Relaxed structures: Y2Pt4GeSi3

One point defect at a time was put into Y2Pt4GeSi3: Si vacancy (4-fold site); Y-on-Pt antisite (site 1 of 3). The perfect cell has 30 atoms. Its lattice was held, and the atoms relaxed.

Y2Pt4GeSi3 (P-4m2), relaxed in r2SCAN (VASP):
{"group": "P-4m2", "cell": {"a": 4.204, "c": 9.883}, "sites": [["Ge", "1c", 0.5, 0.5, 0.5], ["Pt", "1a", 0, 0, 0], ["Pt", "1b", 0.5, 0.5, 0], ["Pt", "2g", 0, 0.5, 0.3709], ["Si", "1d", 0, 0, 0.5], ["Si", "2g", 0, 0.5, 0.1312], ["Y", "2g", 0, 0.5, 0.749]]}

Y2Pt4GeSi3 (P-4m2), relaxed in PBEsol (VASP):
{"group": "P-4m2", "cell": {"a": 4.167, "c": 9.891}, "sites": [["Ge", "1c", 0.5, 0.5, 0.5], ["Pt", "1a", 0, 0, 0], ["Pt", "1b", 0.5, 0.5, 0], ["Pt", "2g", 0, 0.5, 0.3699], ["Si", "1d", 0, 0, 0.5], ["Si", "2g", 0, 0.5, 0.1323], ["Y", "2g", 0, 0.5, 0.7496]]}

A neutral Si vacancy (4-fold site) in Y2Pt4GeSi3 (P-4m2), 30-atom cell, relaxed in r2SCAN (VASP):
{"group": "C222", "cell": {"a": 5.946, "b": 17.838, "c": 9.883}, "sites": [["Ge", "2c", 0, 0.5, 0.5], ["Ge", "4h", 0, 0.1609, 0.5], ["Pt", "2a", 0, 0, 0], ["Pt", "2b", 0, 0.5, 0], ["Pt", "4g", 0, 0.1718, 0], ["Pt", "4g", 0, 0.3375, 0], ["Pt", "4k", 0.25, 0.25, 0.3728], ["Pt", "8l", 0.2424, 0.4159, 0.635], ["Si", "4h", 0, 0.3317, 0.5], ["Si", "4k", 0.25, 0.25, 0.1337], ["Si", "8l", 0.2427, 0.0837, 0.8705], ["Y", "4k", 0.25, 0.25, 0.7462], ["Y", "8l", 0.2474, 0.0815, 0.2554]]}

A neutral Si vacancy (4-fold site) in Y2Pt4GeSi3 (P-4m2), 30-atom cell, relaxed in PBEsol (VASP):
{"group": "C222", "cell": {"a": 5.894, "b": 17.681, "c": 9.891}, "sites": [["Ge", "2c", 0, 0.5, 0.5], ["Ge", "4h", 0, 0.1614, 0.5], ["Pt", "2a", 0, 0, 0], ["Pt", "2b", 0, 0.5, 0], ["Pt", "4g", 0, 0.1703, 0], ["Pt", "4g", 0, 0.3362, 0], ["Pt", "4k", 0.25, 0.25, 0.3727], ["Pt", "8l", 0.2475, 0.4175, 0.634], ["Si", "4h", 0, 0.3331, 0.5], ["Si", "4k", 0.25, 0.25, 0.1348], ["Si", "8l", 0.2445, 0.0836, 0.8686], ["Y", "4k", 0.25, 0.25, 0.7458], ["Y", "8l", 0.2497, 0.082, 0.254]]}

A neutral Y-on-Pt antisite (site 1 of 3) in Y2Pt4GeSi3 (P-4m2), 30-atom cell, relaxed in r2SCAN (VASP):
{"group": "C222", "cell": {"a": 5.946, "b": 17.838, "c": 9.883}, "sites": [["Ge", "2c", 0, 0.5, 0.5], ["Ge", "4h", 0, 0.1696, 0.5], ["Pt", "2b", 0, 0.5, 0], ["Pt", "4g", 0, 0.1605, 0], ["Pt", "4g", 0, 0.3273, 0], ["Pt", "4k", 0.25, 0.25, 0.3684], ["Pt", "8l", 0.2495, 0.0841, 0.6219], ["Si", "2d", 0, 0, 0.5], ["Si", "4h", 0, 0.3308, 0.5], ["Si", "4k", 0.25, 0.25, 0.13], ["Si", "8l", 0.2179, 0.4079, 0.8573], ["Y", "2a", 0, 0, 0], ["Y", "4k", 0.25, 0.25, 0.7526], ["Y", "8l", 0.2464, 0.4134, 0.2632]]}

A neutral Y-on-Pt antisite (site 1 of 3) in Y2Pt4GeSi3 (P-4m2), 30-atom cell, relaxed in PBEsol (VASP):
{"group": "C222", "cell": {"a": 5.894, "b": 17.681, "c": 9.891}, "sites": [["Ge", "2c", 0, 0.5, 0.5], ["Ge", "4h", 0, 0.1697, 0.5], ["Pt", "2b", 0, 0.5, 0], ["Pt", "4g", 0, 0.1617, 0], ["Pt", "4g", 0, 0.3285, 0], ["Pt", "4k", 0.25, 0.25, 0.3671], ["Pt", "8l", 0.2497, 0.0842, 0.6227], ["Si", "2d", 0, 0, 0.5], ["Si", "4h", 0, 0.3309, 0.5], ["Si", "4k", 0.25, 0.25, 0.1305], ["Si", "8l", 0.2197, 0.4084, 0.8566], ["Y", "2a", 0, 0, 0], ["Y", "4k", 0.25, 0.25, 0.7527], ["Y", "8l", 0.2483, 0.4142, 0.2625]]}
